Relaxed structures: TaRu2IrO8

In TaRu2IrO8 at 10 GPa, every Ta atom was replaced by V, Mo or W. Each began in the structure of TaRu2IrO8, and the atoms and the lattice relaxed at 10 GPa within its symmetry.

VRu2IrO8 (Imm2), at 10 GPa, relaxed in r2SCAN:
{"group": "Imm2", "cell": {"a": 6.288, "b": 6.334, "c": 6.006}, "sites": [["Ir", "2b", 0, 0.5, 0.751], ["O", "4c", 0.1987, 0.5, 0.0001], ["O", "4c", 0.2013, 0.5, 0.5001], ["O", "4d", 0, 0.1898, 0.7588], ["O", "4d", 0, 0.2009, 0.2347], ["Ru", "2a", 0, 0, 0.4959], ["Ru", "2b", 0, 0.5, 0.2495], ["V", "2a", 0, 0, 0.0164]]}

VRu2IrO8 (Imm2), at 10 GPa, relaxed in PBEsol:
{"group": "Imm2", "cell": {"a": 6.285, "b": 6.345, "c": 5.943}, "sites": [["Ir", "2b", 0, 0.5, 0.7501], ["O", "4c", 0.199, 0.5, 0.9997], ["O", "4c", 0.2023, 0.5, 0.4992], ["O", "4d", 0, 0.19, 0.757], ["O", "4d", 0, 0.2043, 0.237], ["Ru", "2a", 0, 0, 0.4927], ["Ru", "2b", 0, 0.5, 0.2496], ["V", "2a", 0, 0, 0.0218]]}

WRu2IrO8 (Imm2), at 10 GPa, relaxed in r2SCAN:
{"group": "Imm2", "cell": {"a": 6.362, "b": 6.499, "c": 6.045}, "sites": [["Ir", "2b", 0, 0.5, 0.7548], ["O", "4c", 0.1989, 0.5, 0.0005], ["O", "4c", 0.199, 0.5, 0.501], ["O", "4d", 0, 0.1905, 0.7602], ["O", "4d", 0, 0.2055, 0.2343], ["Ru", "2a", 0, 0, 0.4922], ["Ru", "2b", 0, 0.5, 0.2473], ["W", "2a", 0, 0, 0.0134]]}

WRu2IrO8 (Imm2), at 10 GPa, relaxed in PBEsol:
{"group": "Imm2", "cell": {"a": 6.365, "b": 6.504, "c": 5.97}, "sites": [["Ir", "2b", 0, 0.5, 0.7542], ["O", "4c", 0.199, 0.5, 0.5004], ["O", "4c", 0.1997, 0.5, 0.9999], ["O", "4d", 0, 0.1905, 0.7576], ["O", "4d", 0, 0.2096, 0.2377], ["Ru", "2a", 0, 0, 0.4884], ["Ru", "2b", 0, 0.5, 0.248], ["W", "2a", 0, 0, 0.0182]]}
